Relaxed structures: LaAu2Ag2

Films of LaAu2Ag2 were cut with (100) or (101) faces. Each has the bulk's composition, and bare surfaces. Indices refer to the conventional cell of the ordered crystal (I4/mmm). The in-plane lattice was held at the bulk's, and all atoms relaxed.

LaAu2Ag2 (I4/mmm), relaxed in N12 (VASP):
{"group": "I4/mmm", "cell": {"a": 4.043, "c": 13.357}, "sites": [["Ag", "4d", 0, 0.5, 0.25], ["Au", "4e", 0, 0, 0.3971], ["La", "2a", 0, 0, 0]]}

LaAu2Ag2 (I4/mmm), relaxed in r2SCAN+SOC (our DFT code):
{"group": "I4/mmm", "cell": {"a": 4.061, "c": 13.35}, "sites": [["Ag", "4d", 0, 0.5, 0.25], ["Au", "4e", 0, 0, 0.3965], ["La", "2a", 0, 0, 0]]}

LaAu2Ag2 (I4/mmm), relaxed in optB88-vdW (SIESTA):
{"group": "I4/mmm", "cell": {"a": 4.099, "c": 13.52}, "sites": [["Ag", "4d", 0, 0.5, 0.25], ["Au", "4e", 0, 0, 0.397], ["La", "2a", 0, 0, 0]]}

The (100) surface of LaAu2Ag2 (I4/mmm), 10.0 Å film, relaxed in r2SCAN (our DFT code):
25
Lattice="13.428 0 0 0 4.061 0 0 0 21.0311" pbc="T T F"
Ag 3.34 0 6.516
Ag 10.088 0 6.516
Au 1.363 2.031 6.466
Au 12.065 2.031 6.466
La 6.714 2.031 6.706
La 0 0 8.403
Au 5.309 0 8.461
Au 8.119 0 8.461
Ag 3.363 2.031 8.477
Ag 10.065 2.031 8.477
Ag 3.346 0 10.516
Ag 10.082 0 10.516
Au 1.382 2.031 10.516
La 6.714 2.031 10.516
Au 12.046 2.031 10.516
La 0 0 12.628
Au 5.309 0 12.57
Au 8.119 0 12.57
Ag 3.363 2.031 12.554
Ag 10.065 2.031 12.554
La 6.714 2.031 14.325
Ag 3.34 0 14.515
Ag 10.088 0 14.515
Au 1.363 2.031 14.565
Au 12.065 2.031 14.565

The (100) surface of LaAu2Ag2 (I4/mmm), 10.0 Å film, relaxed in PBEsol (our DFT code):
25
Lattice="13.2317 0 0 0 4.0156 0 0 0 21.0311" pbc="T T F"
Au 1.343 2.008 6.497
Au 11.889 2.008 6.497
Ag 3.277 0 6.574
Ag 9.955 0 6.574
La 6.616 2.008 6.737
La 0 0 8.43
Au 5.24 0 8.49
Au 7.992 0 8.49
Ag 3.312 2.008 8.505
Ag 9.92 2.008 8.505
Ag 3.301 0 10.516
Ag 9.931 0 10.516
Au 1.356 2.008 10.516
La 6.616 2.008 10.516
Au 11.875 2.008 10.516
Au 5.24 0 12.542
Au 7.992 0 12.542
Ag 3.312 2.008 12.526
Ag 9.92 2.008 12.526
La 0 0 12.601
La 6.616 2.008 14.294
Ag 3.277 0 14.458
Ag 9.955 0 14.458
Au 1.343 2.008 14.534
Au 11.889 2.008 14.534

The (100) surface of LaAu2Ag2 (I4/mmm), 10.0 Å film, relaxed in N12 (VASP):
25
Lattice="13.3578 0 0 0 4.0426 0 0 0 21.0311" pbc="T T F"
Au 1.367 2.021 6.444
Au 11.991 2.021 6.444
Ag 3.4 0 6.493
Ag 9.958 0 6.493
La 6.679 2.021 6.686
La 0 0 8.408
Au 5.294 0 8.521
Au 8.064 0 8.521
Ag 3.333 2.021 8.479
Ag 10.025 2.021 8.479
Ag 3.31 0 10.516
Ag 10.048 0 10.516
Au 1.36 2.021 10.516
La 6.679 2.021 10.516
Au 11.998 2.021 10.516
Au 5.294 0 12.51
Au 8.064 0 12.51
La 0 0 12.623
Ag 3.333 2.021 12.552
Ag 10.025 2.021 12.552
La 6.679 2.021 14.345
Ag 3.4 0 14.538
Ag 9.958 0 14.538
Au 1.367 2.021 14.587
Au 11.991 2.021 14.587

The (100) surface of LaAu2Ag2 (I4/mmm), 10.0 Å film, relaxed in r2SCAN+SOC (our DFT code):
25
Lattice="13.3503 0 0 0 4.0614 0 0 0 21.0311" pbc="T T F"
Ag 3.307 0 6.52
Ag 10.043 0 6.52
Au 1.353 2.031 6.47
Au 11.998 2.031 6.47
La 6.675 2.031 6.704
La 0 0 8.408
Au 5.281 0 8.455
Au 8.069 0 8.455
Ag 3.345 2.031 8.479
Ag 10.005 2.031 8.479
Ag 3.333 0 10.516
Ag 10.017 0 10.516
Au 1.374 2.031 10.516
La 6.675 2.031 10.516
Au 11.976 2.031 10.516
La 0 0 12.623
Au 5.281 0 12.576
Au 8.069 0 12.576
Ag 3.345 2.031 12.552
Ag 10.005 2.031 12.552
La 6.675 2.031 14.327
Ag 3.307 0 14.511
Ag 10.043 0 14.511
Au 1.353 2.031 14.561
Au 11.998 2.031 14.561

The (100) surface of LaAu2Ag2 (I4/mmm), 10.0 Å film, relaxed in optB88-vdW (SIESTA):
25
Lattice="13.516 0 0 0 4.0996 0 0 0 21.0311" pbc="T T F"
Ag 3.485 0 6.389
Ag 10.031 0 6.389
Au 1.395 2.05 6.425
Au 12.121 2.05 6.425
La 6.758 2.05 6.655
La 0 0 8.389
Ag 3.38 2.05 8.438
Ag 10.136 2.05 8.438
Au 5.348 0 8.494
Au 8.168 0 8.494
Ag 3.346 0 10.516
Ag 10.17 0 10.516
Au 1.383 2.05 10.516
La 6.758 2.05 10.516
Au 12.133 2.05 10.516
Au 5.348 0 12.537
Au 8.168 0 12.537
La 0 0 12.642
Ag 3.38 2.05 12.593
Ag 10.136 2.05 12.593
La 6.758 2.05 14.376
Ag 3.485 0 14.642
Ag 10.031 0 14.642
Au 1.395 2.05 14.606
Au 12.121 2.05 14.606

The (101) surface of LaAu2Ag2 (I4/mmm), 11.5 Å film, relaxed in r2SCAN (our DFT code):
15
Lattice="7.3023 0.0062 0 -1.1325 3.8999 0 0 0 23.7342" pbc="T T F"
Au 6.185 1.796 6.662
Ag 3.698 3.188 7.089
La 1.217 0.353 7.963
Ag 4.718 1.37 9.021
Au 2.399 2.811 9.521
Au -0.146 2.072 10.301
Ag 4.802 3.509 10.908
La 2.272 0.66 11.867
Ag 5.912 1.717 12.826
Au 3.558 3.148 13.433
Au 1.013 2.408 14.213
Ag 5.996 3.856 14.713
La 3.328 0.966 15.772
Ag -0.286 2.031 16.645
Au 4.529 3.43 17.072

The (101) surface of LaAu2Ag2 (I4/mmm), 11.5 Å film, relaxed in PBEsol (our DFT code):
15
Lattice="7.1994 0 0 -1.1199 3.8562 0 0 0 23.7342" pbc="T T F"
Au 6.085 1.767 6.695
Ag 3.668 3.156 7.15
La 1.171 0.34 8.014
Ag 4.656 1.352 9.051
Au 2.352 2.774 9.541
Au -0.145 2.049 10.315
Ag 4.723 3.462 10.922
La 2.24 0.65 11.867
Ag 5.836 1.695 12.813
Au 3.504 3.108 13.42
Au 1.007 2.383 14.194
Ag 5.903 3.805 14.683
La 3.308 0.961 15.72
Ag -0.309 2.001 16.584
Au 4.474 3.39 17.039

The (101) surface of LaAu2Ag2 (I4/mmm), 11.5 Å film, relaxed in N12 (VASP):
15
Lattice="7.2649 0.0049 0 -1.1274 3.8822 0 0 0 23.7342" pbc="T T F"
Au 6.138 1.783 6.598
Ag 3.626 3.158 7.074
La 1.166 0.339 7.998
Ag 4.709 1.368 8.998
Au 2.379 2.796 9.54
Au -0.145 2.063 10.301
Ag 4.766 3.489 10.909
La 2.261 0.656 11.867
Ag 5.893 1.711 12.825
Au 3.539 3.132 13.433
Au 1.014 2.399 14.194
Ag 5.949 3.832 14.736
La 3.355 0.974 15.737
Ag -0.232 2.037 16.66
Au 4.52 3.418 17.136

The (101) surface of LaAu2Ag2 (I4/mmm), 11.5 Å film, relaxed in r2SCAN+SOC (our DFT code):
15
Lattice="7.2667 -0.0043 0 -1.1326 3.9002 0 0 0 23.7342" pbc="T T F"
Au 6.135 1.782 6.654
Ag 3.688 3.186 7.096
La 1.178 0.342 7.967
Ag 4.688 1.361 9.023
Au 2.372 2.803 9.511
Au -0.15 2.071 10.305
Ag 4.768 3.499 10.908
La 2.26 0.656 11.867
Ag 5.887 1.709 12.826
Au 3.538 3.142 13.43
Au 1.016 2.41 14.224
Ag 5.966 3.847 14.711
La 3.343 0.971 15.767
Ag -0.3 2.027 16.639
Au 4.52 3.427 17.08

The (101) surface of LaAu2Ag2 (I4/mmm), 11.5 Å film, relaxed in optB88-vdW (SIESTA):
15
Lattice="7.3535 0.001 0 -1.1433 3.937 0 0 0 23.7342" pbc="T T F"
Au 6.256 1.817 6.595
Ag 3.618 3.185 6.983
La 1.215 0.353 7.948
Ag 4.752 1.38 8.949
Au 2.419 2.837 9.526
Au -0.153 2.09 10.279
Ag 4.83 3.537 10.892
La 2.288 0.664 11.867
Ag 5.955 1.729 12.842
Au 3.585 3.176 13.456
Au 1.013 2.429 14.208
Ag 6.034 3.887 14.785
La 3.36 0.976 15.786
Ag -0.186 2.081 16.751
Au 4.529 3.45 17.139
